Relaxed structures: SiC

In SiC, one Si atom in 16 (site 1 of 2) was replaced by B, Al or Ga. All runs used one cell of 32 atoms, in which the atoms and the lattice relaxed.

B substituting for Si (site 1 of 2) in SiC (P63mc), 1 in 16, relaxed in r2SCAN (VASP):
{"group": "P3m1", "cell": {"a": 6.109, "c": 10.026}, "sites": [["B", "1a", 0, 0, 0.9338], ["C", "1a", 0, 0, 0.7628], ["C", "1b", "1/3", "2/3", 0.2473], ["C", "1c", "2/3", "1/3", 0.0016], ["C", "1c", "2/3", "1/3", 0.5004], ["C", "3d", 0.1581, 0.3163, 0.9967], ["C", "3d", 0.1662, 0.3324, 0.5022], ["C", "3d", 0.333, 0.1665, 0.2502], ["C", "3d", 0.5004, 0.0009, 0.7503], ["Si", "1b", "1/3", "2/3", 0.4379], ["Si", "1c", "2/3", "1/3", 0.1883], ["Si", "1c", "2/3", "1/3", 0.6874], ["Si", "3d", 0.1648, 0.3295, 0.6909], ["Si", "3d", 0.1651, 0.3302, 0.184], ["Si", "3d", 0.3326, 0.1663, 0.438], ["Si", "3d", 0.5, 0, 0.9373]]}

B substituting for Si (site 1 of 2) in SiC (P63mc), 1 in 16, relaxed in PBE (VASP):
{"group": "P3m1", "cell": {"a": 6.14, "c": 10.075}, "sites": [["B", "1a", 0, 0, 0.9343], ["C", "1a", 0, 0, 0.7637], ["C", "1b", "1/3", "2/3", 0.247], ["C", "1c", "2/3", "1/3", 0.0015], ["C", "1c", "2/3", "1/3", 0.5003], ["C", "3d", 0.1572, 0.3144, 0.9962], ["C", "3d", 0.1662, 0.3324, 0.5023], ["C", "3d", 0.3329, 0.1664, 0.2501], ["C", "3d", 0.5004, 0.0008, 0.7504], ["Si", "1b", "1/3", "2/3", 0.4378], ["Si", "1c", "2/3", "1/3", 0.1883], ["Si", "1c", "2/3", "1/3", 0.6875], ["Si", "3d", 0.0003, 0.5001, 0.9375], ["Si", "3d", 0.1646, 0.3292, 0.6911], ["Si", "3d", 0.1651, 0.3301, 0.1836], ["Si", "3d", 0.3326, 0.1663, 0.4379]]}

Al substituting for Si (site 1 of 2) in SiC (P63mc), 1 in 16, relaxed in r2SCAN (VASP):
{"group": "P3m1", "cell": {"a": 6.167, "c": 10.133}, "sites": [["Al", "1a", 0, 0, 0.9348], ["C", "1a", 0, 0, 0.7413], ["C", "1b", "1/3", "2/3", 0.2529], ["C", "1c", "2/3", "1/3", 0.0006], ["C", "1c", "2/3", "1/3", 0.501], ["C", "3d", 0.0004, 0.5002, 0.7499], ["C", "3d", 0.1673, 0.3345, 0.4997], ["C", "3d", 0.1729, 0.3459, 0.0044], ["C", "3d", 0.3337, 0.1668, 0.2502], ["Si", "1b", "1/3", "2/3", 0.438], ["Si", "1c", "2/3", "1/3", 0.1876], ["Si", "1c", "2/3", "1/3", 0.6883], ["Si", "3d", 0.0016, 0.5008, 0.9377], ["Si", "3d", 0.1659, 0.3319, 0.6866], ["Si", "3d", 0.1675, 0.3351, 0.188], ["Si", "3d", 0.3334, 0.1667, 0.438]]}

Ga substituting for Si (site 1 of 2) in SiC (P63mc), 1 in 16, relaxed in PBEsol (GPAW):
{"group": "P3m1", "cell": {"a": 6.184, "c": 10.174}, "sites": [["C", "1a", 0, 0, 0.738], ["C", "1b", "1/3", "2/3", 0.2538], ["C", "1c", "2/3", "1/3", 0.0006], ["C", "1c", "2/3", "1/3", 0.501], ["C", "3d", 0.0004, 0.5002, 0.7499], ["C", "3d", 0.1674, 0.3347, 0.4995], ["C", "3d", 0.1757, 0.3514, 0.0059], ["C", "3d", 0.3338, 0.1669, 0.2503], ["Ga", "1a", 0, 0, 0.9343], ["Si", "1b", "1/3", "2/3", 0.438], ["Si", "1c", "2/3", "1/3", 0.1876], ["Si", "1c", "2/3", "1/3", 0.688], ["Si", "3d", 0.0008, 0.5004, 0.9371], ["Si", "3d", 0.1665, 0.3331, 0.6858], ["Si", "3d", 0.1678, 0.3357, 0.1892], ["Si", "3d", 0.3335, 0.1668, 0.4379]]}

Ga substituting for Si (site 1 of 2) in SiC (P63mc), 1 in 16, relaxed in LDA (CP2K):
{"group": "P3m1", "cell": {"a": 6.116, "c": 10.07}, "sites": [["C", "1a", 0, 0, 0.7396], ["C", "1b", "1/3", "2/3", 0.2536], ["C", "1c", "2/3", "1/3", 0.0007], ["C", "1c", "2/3", "1/3", 0.501], ["C", "3d", 0.0003, 0.5002, 0.7499], ["C", "3d", 0.1673, 0.3346, 0.4997], ["C", "3d", 0.1747, 0.3495, 0.0055], ["C", "3d", 0.3337, 0.1669, 0.2503], ["Ga", "1a", 0, 0, 0.9343], ["Si", "1b", "1/3", "2/3", 0.438], ["Si", "1c", "2/3", "1/3", 0.1876], ["Si", "1c", "2/3", "1/3", 0.6878], ["Si", "3d", 0.0007, 0.5003, 0.9371], ["Si", "3d", 0.1664, 0.3328, 0.6859], ["Si", "3d", 0.1678, 0.3355, 0.1889], ["Si", "3d", 0.3335, 0.1667, 0.4379]]}
